Crystal record: V5Ru3 (P4/mmm)

This crystal was modelled from Ti5Ru3 (P4/mmm) by replacing Ti by V.

We optimised the atoms and lattice with plane-wave r2SCAN in our DFT code, keeping the symmetry. We then ran RPA@r2SCAN (VASP) on the result. For comparison we relaxed it with the hybrid HSE06 (our DFT code) and PBEsol (our DFT code).

Computing times, on virtual CPUs of a shared AMD EPYC server
Method | k-points | One run
r2SCAN (our DFT code) | 12×12×3 | 33 s on 1 CPU
PBEsol (our DFT code) | 12×12×3 | 25 s on 1 CPU
TPSS (VASP) | 12×12×3 | not given
r2SCAN-L (VASP) | 12×12×3 | not given
HSE06 (our DFT code) | 10×10×3 | 93 s on 6 CPUs
RPA@r2SCAN (VASP) | n/a | not given
One run is the wall time to compute the 8-atom cell from scratch, at fixed geometry with those k-points, plus any analysis of its bands, orbitals and charges, which differs between methods. The RPA's time for a cell covers about twenty starts of its program, on the primitive cell and several k-meshes, which count as one run.

The RPA's numerical error is about 5 meV per atom in a crystal with a clear gap and 15 in one without, or at times three times that, so it doesn't resolve smaller differences. HSE06 tends to make a metal's bands too wide and its moments too large, so a GGA is often nearer to measurement. The density of states is a broadened average over interpolated bands, and can be 20% or more from the value at the Fermi level itself.

Property | r2SCAN | HSE06 | PBEsol | RPA@r2SCAN
Formation energy (eV/atom) | −0.346 | −0.437 | −0.285 | −0.325
Volume per atom (Å³) | 13.23 | 13.02 | 13.00 | n/a
Bulk modulus (GPa) | 257 | n/a | 261 | n/a
Density of states at E_F (states/eV per atom) | 1.04 | 0.71 | 1.07 | n/a
Shear modulus (GPa) | 100 | n/a | 106 | n/a
Debye temperature from elasticity (K) | 478 | n/a | 489 | n/a
Highest phonon at Γ (cm⁻¹) | n/a | n/a | 324 | n/a

It has no band gap in r2SCAN, and the states at the Fermi level are mainly V d. It has none in HSE06 either.

At 0 K, PBEsol finds no imaginary vibration at the zone centre, though HSE06 finds it unstable, with imaginary vibration at the zone centre (down to 163i cm⁻¹).

The crystal is tetragonal (P4/mmm). Its primitive cell in extended XYZ format, in Å:
8
Lattice="0 0 2.964 -2.964 0 0 0 -12.0487 0" pbc="T T T"
V 0 0 0
V 0 -3.048 0
V 0 -9.001 0
V -1.482 -4.503 1.482
V -1.482 -7.545 1.482
Ru 0 -6.024 0
Ru -1.482 -1.527 1.482
Ru -1.482 -10.521 1.482